Relaxed structures: Ti4Ir3

One point defect at a time was put into Ti4Ir3: Ti vacancy (site 5 of 5); Ir vacancy (site 2 of 3); Ir vacancy (site 3 of 3). The perfect cell has 28 atoms. Its lattice was held, and the atoms relaxed.

A neutral Ti vacancy (site 5 of 5) in Ti4Ir3 (P-1), 28-atom cell, relaxed in r2SCAN:
27
Lattice="-3.1811 3.4033 5.9031 -3.6727 -6.5992 -0.0012 3.8847 -3.1925 5.9003" pbc="T T T"
Ir -1.684 -1.825 1.688
Ir -1.741 -6.076 2.508
Ti -0.709 0.561 2.513
Ti -0.75 -3.752 3.345
Ir -3.376 -3.719 3.411
Ti -0.764 -7.885 4.198
Ir 0.205 -1.352 4.186
Ti -2.462 -1.348 4.198
Ir -1.539 1.019 4.997
Ti -2.476 -5.584 5.07
Ir 0.215 -5.595 5.073
Ti 0.266 -9.666 5.91
Ti -1.488 -3.209 5.92
Ti 1.22 -3.199 5.913
Ti -4.149 -3.139 5.906
Ti -0.527 -0.798 6.744
Ir -1.524 -7.425 6.755
Ir -3.173 -0.811 6.765
Ti -0.459 -5.137 7.566
Ir -3.217 -5.038 7.61
Ti -2.211 1.551 7.55
Ti -2.213 -2.694 8.443
Ir 0.439 -2.666 8.407
Ti -2.231 -6.896 9.277
Ir -1.2 -0.303 9.356
Ir -1.236 -4.563 10.046
Ti -0.348 -2.262 11.022

A neutral Ti vacancy (site 5 of 5) in Ti4Ir3 (P-1), 28-atom cell, relaxed in PBEsol:
27
Lattice="-3.1647 3.3771 5.8667 -3.6496 -6.5476 0.0006 3.8633 -3.1708 5.8648" pbc="T T T"
Ir -1.698 -1.836 1.672
Ir -1.735 -6.024 2.483
Ti -0.712 0.541 2.49
Ti -0.736 -3.726 3.337
Ir -3.36 -3.693 3.371
Ti -0.744 -7.824 4.174
Ti -2.433 -1.341 4.171
Ir 0.222 -1.337 4.169
Ti -2.441 -5.542 5.035
Ir -1.509 1.012 4.977
Ir 0.238 -5.555 5.066
Ti 0.259 -9.609 5.877
Ti -1.479 -3.18 5.88
Ti 1.211 -3.172 5.88
Ti -4.134 -3.133 5.861
Ir -1.502 -7.366 6.718
Ir -3.194 -0.819 6.709
Ti -0.533 -0.796 6.704
Ti -0.477 -5.081 7.536
Ti -2.222 1.527 7.509
Ir -3.206 -5.004 7.553
Ti -2.212 -2.666 8.391
Ir 0.439 -2.645 8.36
Ti -2.208 -6.838 9.227
Ir -1.193 -0.299 9.291
Ir -1.221 -4.508 10.015
Ti -0.323 -2.223 10.948

A neutral Ir vacancy (site 2 of 3) in Ti4Ir3 (P-1), 28-atom cell, relaxed in r2SCAN:
27
Lattice="-3.1811 3.4033 5.9031 -3.6727 -6.5992 -0.0012 3.8847 -3.1925 5.9003" pbc="T T T"
Ti -2.7 -4.182 0.858
Ir -1.744 -1.836 1.665
Ir -1.754 -6.069 2.488
Ti -0.733 0.509 2.56
Ir -3.412 -3.704 3.401
Ti -0.732 -3.705 3.397
Ti -0.753 -7.962 4.15
Ti -2.297 -1.333 4.221
Ti -2.514 -5.707 4.988
Ir -1.501 1.051 5.04
Ir 0.225 -5.578 5.068
Ti 1.154 -3.109 5.801
Ti 0.204 -9.751 5.894
Ti -1.527 -3.265 5.922
Ti -4.167 -3.198 5.896
Ir -1.497 -7.41 6.742
Ti -0.532 -0.854 6.68
Ir -3.153 -0.808 6.778
Ir -3.337 -5.102 7.473
Ti -0.577 -5.035 7.651
Ti -2.286 1.571 7.694
Ir 0.467 -2.67 8.392
Ti -2.216 -2.784 8.481
Ti -2.253 -6.81 9.238
Ir -1.254 -0.346 9.258
Ir -1.095 -4.493 10.234
Ti -0.241 -2.146 10.958

A neutral Ir vacancy (site 2 of 3) in Ti4Ir3 (P-1), 28-atom cell, relaxed in PBEsol:
27
Lattice="-3.1647 3.3771 5.8667 -3.6496 -6.5476 0.0006 3.8633 -3.1708 5.8648" pbc="T T T"
Ti -2.688 -4.157 0.846
Ir -1.745 -1.824 1.648
Ir -1.731 -6.013 2.475
Ti -0.724 0.497 2.547
Ir -3.393 -3.675 3.38
Ti -0.726 -3.672 3.377
Ti -0.754 -7.898 4.139
Ti -2.288 -1.322 4.193
Ti -2.494 -5.661 4.962
Ir 0.228 -5.537 5.033
Ir -1.49 1.047 5.022
Ti 1.153 -3.09 5.768
Ti 0.205 -9.681 5.869
Ti -4.142 -3.172 5.864
Ti -1.519 -3.24 5.885
Ti -0.528 -0.848 6.637
Ir -1.486 -7.358 6.715
Ir -3.142 -0.798 6.732
Ir -3.308 -5.062 7.445
Ti -0.574 -5.002 7.589
Ti -2.276 1.562 7.654
Ir 0.464 -2.656 8.341
Ti -2.205 -2.755 8.417
Ti -2.233 -6.77 9.196
Ir -1.239 -0.348 9.197
Ir -1.1 -4.465 10.153
Ti -0.239 -2.13 10.893

A neutral Ir vacancy (site 3 of 3) in Ti4Ir3 (P-1), 28-atom cell, relaxed in r2SCAN:
27
Lattice="-3.1811 3.4033 5.9031 -3.6727 -6.5992 -0.0012 3.8847 -3.1925 5.9003" pbc="T T T"
Ti -2.735 -4.17 0.978
Ir -1.709 -1.823 1.709
Ir -1.777 -6.157 2.372
Ti -0.721 0.593 2.539
Ti -0.837 -3.778 3.381
Ti -0.669 -7.904 4.12
Ti -2.445 -1.415 4.191
Ir 0.235 -1.366 4.199
Ti -2.446 -5.573 4.923
Ir -1.501 0.993 4.995
Ir 0.269 -5.517 5.175
Ti -4.146 -3.241 5.742
Ti 1.214 -3.168 5.91
Ti -1.459 -3.231 5.981
Ir -1.499 -7.392 6.707
Ti -0.531 -0.834 6.744
Ir -3.179 -0.854 6.777
Ir -3.298 -5.111 7.407
Ti -2.254 1.507 7.566
Ti -0.568 -5.059 7.774
Ir 0.462 -2.648 8.439
Ti -2.247 -2.735 8.525
Ti -2.198 -6.827 9.235
Ir -1.246 -0.311 9.296
Ir -1.167 -4.423 10.302
Ti -0.235 -2.127 10.994
Ti -2.948 -6.34 11.746

A neutral Ir vacancy (site 3 of 3) in Ti4Ir3 (P-1), 28-atom cell, relaxed in PBEsol:
27
Lattice="-3.1647 3.3771 5.8667 -3.6496 -6.5476 0.0006 3.8633 -3.1708 5.8648" pbc="T T T"
Ti -2.726 -4.138 0.975
Ir -1.704 -1.806 1.689
Ir -1.747 -6.102 2.385
Ti -0.716 0.587 2.518
Ti -0.824 -3.734 3.359
Ti -0.667 -7.856 4.105
Ti -2.431 -1.409 4.168
Ir 0.243 -1.352 4.174
Ti -2.449 -5.515 4.904
Ir -1.495 0.978 4.974
Ir 0.253 -5.487 5.114
Ti -4.119 -3.211 5.729
Ti -1.446 -3.197 5.946
Ti 1.203 -3.151 5.87
Ir -1.503 -7.336 6.655
Ir -3.175 -0.845 6.733
Ti -0.537 -0.835 6.7
Ir -3.27 -5.075 7.39
Ti -2.242 1.501 7.52
Ti -0.555 -5.029 7.71
Ir 0.464 -2.631 8.389
Ti -2.222 -2.717 8.451
Ti -2.163 -6.784 9.192
Ir -1.237 -0.311 9.237
Ir -1.166 -4.397 10.229
Ti -0.236 -2.111 10.926
Ti -2.926 -6.296 11.69
